Computed properties of BaSe2O5 (C2/c)

The starting structure is a calculated one from the Open Quantum Materials Database.

The geometry is from HSE06+D3 (VASP, 520 eV cutoff) under symmetry constraints. Values from r2SCAN+D3(BJ) (our DFT code) and the machine-learned potential SevenNet-l3i5+D3(BJ) follow a separate relaxation.

Computing times, on virtual CPUs of a shared AMD EPYC server
Method | k-points | One run
HSE06+D3 (VASP) | 3×3×2 | not given
r2SCAN+D3(BJ) (our DFT code) | 6×6×4 | 2.3 min on 1 CPU
r2SCAN+rVV10 (VASP) | 6×6×4 | not given
OFR2 (VASP) | 6×6×4 | not given
TASK (VASP) | 6×6×4 | not given
SevenNet-l3i5+D3(BJ) | n/a | under 1 s on 1 CPU
One run is the wall time to compute the 16-atom cell from scratch, at fixed geometry with those k-points, plus any analysis of its bands, orbitals and charges, which differs between methods. Semilocal runs correct the energies, forces and stresses of HSE06+D3 (VASP) for a coarse k-mesh, and a single run's time leaves them out.

HSE06+D3 (VASP): In tests on layered crystals, this functional mostly had a layer's own lattice within 1%, but put the layers 2 to 3% too far apart. The HSE06+D3 k-mesh is coarse, which can put its gap about 0.05 eV off.

Band gap (eV): HSE06+D3 gives 4.50, r2SCAN+D3(BJ) gives 3.45
Formation energy (eV/atom): r2SCAN+D3(BJ) gives −1.575, SevenNet-l3i5+D3(BJ) gives −1.507
Volume per atom (Å³): HSE06+D3 gives 16.69, r2SCAN+D3(BJ) gives 16.39, SevenNet-l3i5+D3(BJ) gives 16.59
Bulk modulus (GPa): SevenNet-l3i5+D3(BJ) gives 25
Harmonic-mean electron mass (m_e): r2SCAN+D3(BJ) gives 1.094
Harmonic-mean hole mass (m_e): r2SCAN+D3(BJ) gives 1.35

In HSE06+D3 the gap is indirect.

At 0 K, rVV10 in our DFT code finds no imaginary vibration at the zone centre.

The crystal is monoclinic (C2/c). Its primitive cell in POSCAR format:
BaSe2O5
1.0
7.6004 -2.424 -0.1858
7.6004 2.424 -0.1858
-5.6362 0 7.3835
O Se Ba
10 4 2
Direct
0.3713 0.6287 0.25
0.6287 0.3713 0.75
0.9738 0.2789 0.3843
0.0262 0.7211 0.6157
0.7211 0.0262 0.1157
0.2789 0.9738 0.8843
0.6377 0.6305 0.1763
0.3623 0.3695 0.8237
0.3695 0.3623 0.3237
0.6305 0.6377 0.6763
0.6569 0.629 0.3632
0.3431 0.371 0.6368
0.371 0.3431 0.1368
0.629 0.6569 0.8632
0 0 0
0 0 0.5

Se has 3 O at 1.66 to 1.86 Å.